Relaxed structures: ScGeSbSe4

Biaxial strain was applied to ScGeSbSe4 in the (0001) plane. Positive strain is tensile. The atoms and the rest of the lattice relaxed, so that the only stress is the imposed one.

ScGeSbSe4 (R3m), relaxed in LDA (CP2K):
{"group": "R3m", "cell": {"a": 3.85, "c": 38.073}, "sites": [["Ge", "3a", 0, 0, 0.4312], ["Sb", "3a", 0, 0, 0.5713], ["Sc", "3a", 0, 0, 0.0017], ["Se", "3a", 0, 0, 0.1332], ["Se", "3a", 0, 0, 0.2934], ["Se", "3a", 0, 0, 0.7059], ["Se", "3a", 0, 0, 0.8633]]}

ScGeSbSe4 (R3m), -0.8% biaxial strain in the (0001) plane, relaxed in r2SCAN+rVV10 (VASP):
{"group": "R3m", "cell": {"a": 3.87, "c": 40.328}, "sites": [["Ge", "3a", 0, 0, 0.5682], ["Sb", "3a", 0, 0, 0.4261], ["Sc", "3a", 0, 0, 0.9997], ["Se", "3a", 0, 0, 0.1319], ["Se", "3a", 0, 0, 0.2981], ["Se", "3a", 0, 0, 0.7078], ["Se", "3a", 0, 0, 0.8682]]}

ScGeSbSe4 (R3m), -0.8% biaxial strain in the (0001) plane, relaxed in rev-vdW-DF2 (Quantum ESPRESSO):
{"group": "R3m", "cell": {"a": 3.885, "c": 39.656}, "sites": [["Ge", "3a", 0, 0, 0.4314], ["Sb", "3a", 0, 0, 0.5726], ["Sc", "3a", 0, 0, 0.001], ["Se", "3a", 0, 0, 0.1327], ["Se", "3a", 0, 0, 0.293], ["Se", "3a", 0, 0, 0.7036], ["Se", "3a", 0, 0, 0.8656]]}

ScGeSbSe4 (R3m), -0.8% biaxial strain in the (0001) plane, relaxed in LDA (CP2K):
{"group": "R3m", "cell": {"a": 3.819, "c": 38.343}, "sites": [["Ge", "3a", 0, 0, 0.431], ["Sb", "3a", 0, 0, 0.5715], ["Sc", "3a", 0, 0, 0.0017], ["Se", "3a", 0, 0, 0.1331], ["Se", "3a", 0, 0, 0.2934], ["Se", "3a", 0, 0, 0.706], ["Se", "3a", 0, 0, 0.8634]]}

ScGeSbSe4 (R3m), +0.8% biaxial strain in the (0001) plane, relaxed in r2SCAN+rVV10 (VASP):
{"group": "R3m", "cell": {"a": 3.932, "c": 39.645}, "sites": [["Ge", "3a", 0, 0, 0.5681], ["Sb", "3a", 0, 0, 0.4265], ["Sc", "3a", 0, 0, 0.9994], ["Se", "3a", 0, 0, 0.1322], ["Se", "3a", 0, 0, 0.2979], ["Se", "3a", 0, 0, 0.7076], ["Se", "3a", 0, 0, 0.8682]]}

ScGeSbSe4 (R3m), +0.8% biaxial strain in the (0001) plane, relaxed in rev-vdW-DF2 (Quantum ESPRESSO):
{"group": "R3m", "cell": {"a": 3.948, "c": 39.035}, "sites": [["Ge", "3a", 0, 0, 0.5683], ["Sb", "3a", 0, 0, 0.4278], ["Sc", "3a", 0, 0, 0.9988], ["Se", "3a", 0, 0, 0.1346], ["Se", "3a", 0, 0, 0.2964], ["Se", "3a", 0, 0, 0.7068], ["Se", "3a", 0, 0, 0.8672]]}

ScGeSbSe4 (R3m), +0.8% biaxial strain in the (0001) plane, relaxed in LDA (CP2K):
{"group": "R3m", "cell": {"a": 3.881, "c": 37.791}, "sites": [["Ge", "3a", 0, 0, 0.4313], ["Sb", "3a", 0, 0, 0.5711], ["Sc", "3a", 0, 0, 0.0018], ["Se", "3a", 0, 0, 0.1333], ["Se", "3a", 0, 0, 0.2935], ["Se", "3a", 0, 0, 0.7058], ["Se", "3a", 0, 0, 0.8632]]}

ScGeSbSe4 (R3m), +1.6% biaxial strain in the (0001) plane, relaxed in r2SCAN+rVV10 (VASP):
{"group": "R3m", "cell": {"a": 3.963, "c": 39.293}, "sites": [["Ge", "3a", 0, 0, 0.5679], ["Sb", "3a", 0, 0, 0.4268], ["Sc", "3a", 0, 0, 0.9993], ["Se", "3a", 0, 0, 0.1324], ["Se", "3a", 0, 0, 0.2979], ["Se", "3a", 0, 0, 0.7076], ["Se", "3a", 0, 0, 0.8681]]}

ScGeSbSe4 (R3m), +1.6% biaxial strain in the (0001) plane, relaxed in rev-vdW-DF2 (Quantum ESPRESSO):
{"group": "R3m", "cell": {"a": 3.979, "c": 38.714}, "sites": [["Ge", "3a", 0, 0, 0.4318], ["Sb", "3a", 0, 0, 0.572], ["Sc", "3a", 0, 0, 0.0013], ["Se", "3a", 0, 0, 0.1328], ["Se", "3a", 0, 0, 0.2932], ["Se", "3a", 0, 0, 0.7036], ["Se", "3a", 0, 0, 0.8653]]}

ScGeSbSe4 (R3m), +1.6% biaxial strain in the (0001) plane, relaxed in LDA (CP2K):
{"group": "R3m", "cell": {"a": 3.911, "c": 37.515}, "sites": [["Ge", "3a", 0, 0, 0.5685], ["Sb", "3a", 0, 0, 0.429], ["Sc", "3a", 0, 0, 0.9982], ["Se", "3a", 0, 0, 0.1369], ["Se", "3a", 0, 0, 0.2943], ["Se", "3a", 0, 0, 0.7065], ["Se", "3a", 0, 0, 0.8666]]}

ScGeSbSe4 (R3m), +1.6% biaxial strain in the (0001) plane, other dimensions held, relaxed in r2SCAN+rVV10 (VASP):
{"group": "R3m", "cell": {"a": 3.963, "c": 39.983}, "sites": [["Ge", "3a", 0, 0, 0.568], ["Sb", "3a", 0, 0, 0.4259], ["Sc", "3a", 0, 0, 0.9997], ["Se", "3a", 0, 0, 0.131], ["Se", "3a", 0, 0, 0.299], ["Se", "3a", 0, 0, 0.7077], ["Se", "3a", 0, 0, 0.8686]]}

ScGeSbSe4 (R3m), +1.6% biaxial strain in the (0001) plane, other dimensions held, relaxed in rev-vdW-DF2 (Quantum ESPRESSO):
{"group": "R3m", "cell": {"a": 3.979, "c": 39.35}, "sites": [["Ge", "3a", 0, 0, 0.4318], ["Sb", "3a", 0, 0, 0.5728], ["Sc", "3a", 0, 0, 0.0009], ["Se", "3a", 0, 0, 0.1323], ["Se", "3a", 0, 0, 0.2931], ["Se", "3a", 0, 0, 0.7026], ["Se", "3a", 0, 0, 0.8665]]}

ScGeSbSe4 (R3m), +1.6% biaxial strain in the (0001) plane, other dimensions held, relaxed in LDA (CP2K):
{"group": "R3m", "cell": {"a": 3.911, "c": 38.06}, "sites": [["Ge", "3a", 0, 0, 0.5685], ["Sb", "3a", 0, 0, 0.4284], ["Sc", "3a", 0, 0, 0.9985], ["Se", "3a", 0, 0, 0.1358], ["Se", "3a", 0, 0, 0.2952], ["Se", "3a", 0, 0, 0.7066], ["Se", "3a", 0, 0, 0.867]]}
